Relaxed structures: Co5Pt2Pd

The amount of Ni in Co5Pt2Pd was varied, by putting it in place of one Pt atom (site 1 of 2) in cells of 32 and 16 atoms. In each cell the atoms and the lattice relaxed.

Ni substituting for Pt (site 1 of 2) in Co5Pt2Pd (R3m), 12.5% Ni, spin-polarized, relaxed in r2SCAN:
{"group": "R3m", "cell": {"a": 5.253, "c": 50.359}, "sites": [["Co", "3a", 0, 0, 0.0025], ["Co", "3a", 0, 0, 0.1276], ["Co", "3a", 0, 0, 0.2499], ["Co", "3a", 0, 0, 0.373], ["Co", "3a", 0, 0, 0.4976], ["Co", "9b", 0.0002, 0.5001, 0.373], ["Co", "9b", 0.0011, 0.5006, 0.1271], ["Co", "9b", 0.0101, 0.505, 0.498], ["Co", "9b", 0.1671, 0.3343, 0.3357], ["Co", "9b", 0.172, 0.3441, 0.5828], ["Ni", "3a", 0, 0, 0.8742], ["Pd", "3a", 0, 0, 0.6251], ["Pd", "9b", 0, 0.5, 0.6257], ["Pt", "3a", 0, 0, 0.7501], ["Pt", "9b", 0, 0.5, 0.8742], ["Pt", "9b", 0.0001, 0.5001, 0.7501]]}

Ni substituting for Pt (site 1 of 2) in Co5Pt2Pd (R3m), 25% Ni, spin-polarized, relaxed in r2SCAN:
16
Lattice="2.6224 0 0 -1.3112 -2.271 0 1.3112 0.757 -33.3236" pbc="T T T"
Pd 2.622 0 -31.35
Co 1.311 -0.757 -29.202
Pt 0 -1.514 -27.032
Co 2.622 0 -24.819
Co 1.311 -0.757 -22.94
Pt 0 -1.514 -20.74
Co 2.622 0 -18.541
Co 1.311 -0.757 -16.664
Pd 0 -1.514 -14.476
Co 2.622 0 -12.315
Ni 1.311 -0.757 -10.365
Co 0 -1.514 -8.383
Co 2.622 0 -6.491
Pt 1.311 -0.757 -4.295
Co 0 -1.514 -2.096
Co 2.622 0 -0.218
